Relaxed structures: Co2NbGe2

In Co2NbGe2, every Co atom was replaced by Ni, Ir or Pt. Each began in the structure of Co2NbGe2, and the atoms and the lattice relaxed within its symmetry.

Co2NbGe2 (I4/mmm), relaxed in vdW-DF2 (VASP):
{"group": "I4/mmm", "cell": {"a": 3.8, "c": 10.462}, "sites": [["Co", "4d", 0, 0.5, 0.25], ["Ge", "4e", 0, 0, 0.3807], ["Nb", "2a", 0, 0, 0]]}

Ni2NbGe2 (I4/mmm), relaxed in PBEsol (our DFT code):
{"group": "I4/mmm", "cell": {"a": 3.648, "c": 10.301}, "sites": [["Ge", "4e", 0, 0, 0.3838], ["Nb", "2a", 0, 0, 0], ["Ni", "4d", 0, 0.5, 0.25]]}

Ni2NbGe2 (I4/mmm), relaxed in vdW-DF2 (VASP):
{"group": "I4/mmm", "cell": {"a": 3.795, "c": 10.688}, "sites": [["Ge", "4e", 0, 0, 0.3831], ["Nb", "2a", 0, 0, 0], ["Ni", "4d", 0, 0.5, 0.25]]}

Ni2NbGe2 (I4/mmm), relaxed in HSE06 (our DFT code):
{"group": "I4/mmm", "cell": {"a": 3.659, "c": 10.272}, "sites": [["Ge", "4e", 0, 0, 0.383], ["Nb", "2a", 0, 0, 0], ["Ni", "4d", 0, 0.5, 0.25]]}

Ir2NbGe2 (I4/mmm), unstable to distortion according to a learned potential, relaxed in PBEsol (our DFT code):
{"group": "I4/mmm", "cell": {"a": 3.954, "c": 10.201}, "sites": [["Ge", "4e", 0, 0, 0.3859], ["Ir", "4d", 0, 0.5, 0.25], ["Nb", "2a", 0, 0, 0]]}

Ir2NbGe2 (I4/mmm), unstable to distortion according to a learned potential, relaxed in vdW-DF2 (VASP):
{"group": "I4/mmm", "cell": {"a": 4.131, "c": 10.496}, "sites": [["Ge", "4e", 0, 0, 0.3846], ["Ir", "4d", 0, 0.5, 0.25], ["Nb", "2a", 0, 0, 0]]}

Ir2NbGe2 (I4/mmm), unstable to distortion according to a learned potential, relaxed in HSE06 (our DFT code):
{"group": "I4/mmm", "cell": {"a": 3.957, "c": 10.203}, "sites": [["Ge", "4e", 0, 0, 0.385], ["Ir", "4d", 0, 0.5, 0.25], ["Nb", "2a", 0, 0, 0]]}

Pt2NbGe2 (I4/mmm), unstable to distortion according to a learned potential, relaxed in PBEsol (our DFT code):
{"group": "I4/mmm", "cell": {"a": 3.863, "c": 10.96}, "sites": [["Ge", "4e", 0, 0, 0.3925], ["Nb", "2a", 0, 0, 0], ["Pt", "4d", 0, 0.5, 0.25]]}

Pt2NbGe2 (I4/mmm), unstable to distortion according to a learned potential, relaxed in vdW-DF2 (VASP):
{"group": "I4/mmm", "cell": {"a": 4.123, "c": 11.056}, "sites": [["Ge", "4e", 0, 0, 0.3888], ["Nb", "2a", 0, 0, 0], ["Pt", "4d", 0, 0.5, 0.25]]}

Pt2NbGe2 (I4/mmm), unstable to distortion according to a learned potential, relaxed in HSE06 (our DFT code):
{"group": "I4/mmm", "cell": {"a": 3.9, "c": 10.834}, "sites": [["Ge", "4e", 0, 0, 0.391], ["Nb", "2a", 0, 0, 0], ["Pt", "4d", 0, 0.5, 0.25]]}

Ir2NbGe2 (I4/mmm), held on the lattice of Co2NbGe2, relaxed in r2SCAN (our DFT code):
{"group": "I4/mmm", "cell": {"a": 3.679, "c": 10.112}, "sites": [["Ge", "4e", 0, 0, 0.3916], ["Ir", "4d", 0, 0.5, 0.25], ["Nb", "2a", 0, 0, 0]]}

Ir2NbGe2 (I4/mmm), held on the lattice of Co2NbGe2, relaxed in PBEsol (our DFT code):
{"group": "I4/mmm", "cell": {"a": 3.664, "c": 10.082}, "sites": [["Ge", "4e", 0, 0, 0.3922], ["Ir", "4d", 0, 0.5, 0.25], ["Nb", "2a", 0, 0, 0]]}

Ir2NbGe2 (I4/mmm), held on the lattice of Co2NbGe2, relaxed in vdW-DF2 (VASP):
{"group": "I4/mmm", "cell": {"a": 3.8, "c": 10.462}, "sites": [["Ge", "4e", 0, 0, 0.3915], ["Ir", "4d", 0, 0.5, 0.25], ["Nb", "2a", 0, 0, 0]]}

Ir2NbGe2 (I4/mmm), held on the lattice of Co2NbGe2, relaxed in HSE06 (our DFT code):
{"group": "I4/mmm", "cell": {"a": 3.664, "c": 10.058}, "sites": [["Ge", "4e", 0, 0, 0.3911], ["Ir", "4d", 0, 0.5, 0.25], ["Nb", "2a", 0, 0, 0]]}
